Crystal record: HgSn4S5 (I4/mmm)

This crystal was built from PbSn4Te5 (I4/mmm) by replacing Te by S, then replacing Pb by Hg.

VASP relaxed the cell in PBEsol, with PBE PAW potentials (S, Sn_d, Hg), a 500 eV cutoff, Gaussian smearing of 0.1 eV. A copy was also relaxed with the machine-learned potential SevenNet-l3i5.

Computing times, on virtual CPUs of a shared server
Method | k-points | One run
PBEsol (VASP) | 7×7×7 | 2.8 min on 2 CPUs
r2SCAN (VASP) | 7×7×7 | 5.6 min on 4 CPUs
SevenNet-l3i5 | n/a | under 1 s on 1 CPU
One run is the wall time to compute the 10-atom cell from scratch, at fixed geometry with those k-points, plus any analysis of its bands, orbitals and charges, which differs between methods.

A machine-learned potential finds that this structure, once disturbed, distorts and gains at least 25 meV per atom. The density of states is a broadened average over interpolated bands, and can be 20% or more from the value at the Fermi level itself. The formation energy's elemental references include the S8 molecule.

The crystal is tetragonal (I4/mmm). Its primitive cell in POSCAR format:
HgSn4S5
1.0
0 -3.9916 0
-3.9916 0 0
1.9958 -1.9958 -14.3982
Sn S Hg
4 5 1
Direct
0.4025 0.5975 0.195
0.8012 0.1988 0.3976
0.1988 0.8012 0.6024
0.5975 0.4025 0.805
0.1027 0.8973 0.7945
0.5 0.5 0
0.8973 0.1027 0.2055
0.3016 0.6984 0.3969
0.6984 0.3016 0.6031
0 0 0

Method | Formation energy (eV/atom) | Volume per atom (Å³) | Density of states at E_F (states/eV per atom)
PBEsol | −0.380 | 22.94 | 0.23
SevenNet-l3i5 | −0.335 | 24.54 | n/a

It has no band gap in PBEsol.

At 0 K, SevenNet-l3i5 finds it unstable, with imaginary vibration at the zone centre (down to 87i cm⁻¹).